Relaxed structures: VSn2S6

Hydrostatic pressure was applied to VSn2S6. The atoms and the lattice relaxed at each pressure.

VSn2S6 (P-3m1), spin-polarized, unstable to distortion according to a learned potential, relaxed in LDA (CP2K):
{"group": "P-3m1", "cell": {"a": 3.518, "c": 16.507}, "sites": [["S", "2d", "1/3", "2/3", 0.2662], ["S", "2d", "1/3", "2/3", 0.5772], ["S", "2d", "1/3", "2/3", 0.9155], ["Sn", "2c", 0, 0, 0.1754], ["V", "1b", 0, 0, 0.5]]}

VSn2S6 (P-3m1), at 1 GPa, spin-polarized, relaxed in rev-vdW-DF2 (VASP):
{"group": "P-3m1", "cell": {"a": 3.554, "c": 16.875}, "sites": [["S", "2d", "1/3", "2/3", 0.2644], ["S", "2d", "1/3", "2/3", 0.5769], ["S", "2d", "1/3", "2/3", 0.9163], ["Sn", "2c", 0, 0, 0.1741], ["V", "1b", 0, 0, 0.5]]}

VSn2S6 (P-3m1), at 1 GPa, spin-polarized, relaxed in LDA (CP2K):
{"group": "P-3m1", "cell": {"a": 3.507, "c": 16.22}, "sites": [["S", "2d", "1/3", "2/3", 0.2672], ["S", "2d", "1/3", "2/3", 0.5786], ["S", "2d", "1/3", "2/3", 0.9176], ["Sn", "2c", 0, 0, 0.1748], ["V", "1b", 0, 0, 0.5]]}

VSn2S6 (P-3m1), at 2 GPa, spin-polarized, relaxed in rev-vdW-DF2 (VASP):
{"group": "P-3m1", "cell": {"a": 3.543, "c": 16.595}, "sites": [["S", "2d", "1/3", "2/3", 0.2658], ["S", "2d", "1/3", "2/3", 0.5781], ["S", "2d", "1/3", "2/3", 0.9179], ["Sn", "2c", 0, 0, 0.174], ["V", "1b", 0, 0, 0.5]]}

VSn2S6 (P-3m1), at 2 GPa, spin-polarized, relaxed in LDA (CP2K):
{"group": "P-3m1", "cell": {"a": 3.497, "c": 16.008}, "sites": [["S", "2d", "1/3", "2/3", 0.268], ["S", "2d", "1/3", "2/3", 0.5797], ["S", "2d", "1/3", "2/3", 0.9193], ["Sn", "2c", 0, 0, 0.1744], ["V", "1b", 0, 0, 0.5]]}

VSn2S6 (P-3m1), at 3 GPa, spin-polarized, relaxed in rev-vdW-DF2 (VASP):
{"group": "P-3m1", "cell": {"a": 3.532, "c": 16.378}, "sites": [["S", "2d", "1/3", "2/3", 0.2669], ["S", "2d", "1/3", "2/3", 0.5792], ["S", "2d", "1/3", "2/3", 0.9192], ["Sn", "2c", 0, 0, 0.1739], ["V", "1b", 0, 0, 0.5]]}

VSn2S6 (P-3m1), at 3 GPa, spin-polarized, relaxed in LDA (CP2K):
{"group": "P-3m1", "cell": {"a": 3.486, "c": 15.837}, "sites": [["S", "2d", "1/3", "2/3", 0.2687], ["S", "2d", "1/3", "2/3", 0.5806], ["S", "2d", "1/3", "2/3", 0.9205], ["Sn", "2c", 0, 0, 0.1742], ["V", "1b", 0, 0, 0.5]]}
